Computed properties of Zn2Cd2S2SeTe (Aem2)

Zn2Cd2S2SeTe was modelled from Zn4S2SeTe (I-4; itself made from ZnS by substitution) by making a 1 + 1 superlattice of Zn and Cd (001) planes, then rearranging the S and Te atoms into a pattern of space group Aem2.

The geometry is from r2SCAN (VASP, 450 eV cutoff) under symmetry constraints. Single-point runs followed with the hybrid HSE06 (VASP).

Computing times, on virtual CPUs of a shared AMD EPYC server
Method | k-points | One run
r2SCAN (VASP) | 4×4×3 | 4.3 min on 6 CPUs
LAK (VASP) | 4×4×3 | 16 min on 4 CPUs
PBE0 (VASP) | 2×2×2 | 3.3 min on 16 CPUs
HSE06 (VASP) | 2×2×2 | 3.4 min on 16 CPUs
One run is the wall time to compute the 16-atom cell from scratch, at fixed geometry with those k-points, plus any analysis of its bands, orbitals and charges, which differs between methods.

Spin-orbit coupling is left out of the properties listed below, though the crystal holds Te. The formation energy's elemental references include the S8 molecule. Optical values are for the mean permittivity over polarisations, from direct transitions, broadened by 0.1 eV or more, and lack excitons, local fields and phonons. They have a k-mesh of their own (6×6×4), which can leave them a few per cent off. For HSE06 they come from the transitions of r2SCAN, all moved by the difference between the direct gaps, which can jump by a few tenths of an eV where that gap changes its k-point or its bands. The onset of absorption is not the band gap. In tests on known crystals, it was typically 23% too low in PBEsol and 8% too low in r2SCAN, but 9% too high with the hybrid HSE06.

Property | r2SCAN | HSE06
Band gap (eV) | 1.18 | 1.68
Formation energy (eV/atom) | −0.740 | n/a
Volume per atom (Å³) | 25.31 | n/a
Onset of strong absorption (10 per μm), in eV | 2.98 | 3.40

In r2SCAN the gap is nearly direct in this ordered cell; the conduction edge is mainly Zn s, Cd s and S s. All-electron LDA in the program FLEUR disagrees on the band gap, giving 0.48 eV. PBE0 typically makes a semiconductor's gap 0.5 eV too wide. The hybrid PBE0 in the program VASP disagrees on the band gap, giving 2.34 eV.

At 0 K, the machine-learned potential PET-OMat-S finds no imaginary vibration at the zone centre. In r2SCAN another ordering, of space group C2, lies 8 meV/atom lower.

The crystal is orthorhombic (Aem2). Its primitive cell in extended XYZ format, in Å:
16
Lattice="-2.939 -2.9279 -5.9132 2.939 2.9279 -5.9132 5.8248 -5.8469 0" pbc="T T T"
S 5.838 -2.921 -3.129
S 5.746 -5.767 -11.684
S 2.992 -3.003 -5.771
S 2.899 -5.849 -3.129
Te -0.013 -2.926 -3.084
Te 2.926 0.002 -3.084
Cd 4.459 -1.62 -7.338
Cd 4.195 -7.233 -7.338
Cd 1.603 -4.465 -7.338
Cd 7.217 -4.223 -7.338
Zn 4.33 -4.346 -4.336
Zn 1.389 -1.394 -10.565
Zn 1.523 -1.529 -4.652
Zn 4.407 -4.424 -10.249
Se 5.769 -5.791 -5.778
Se 2.968 -2.979 -11.691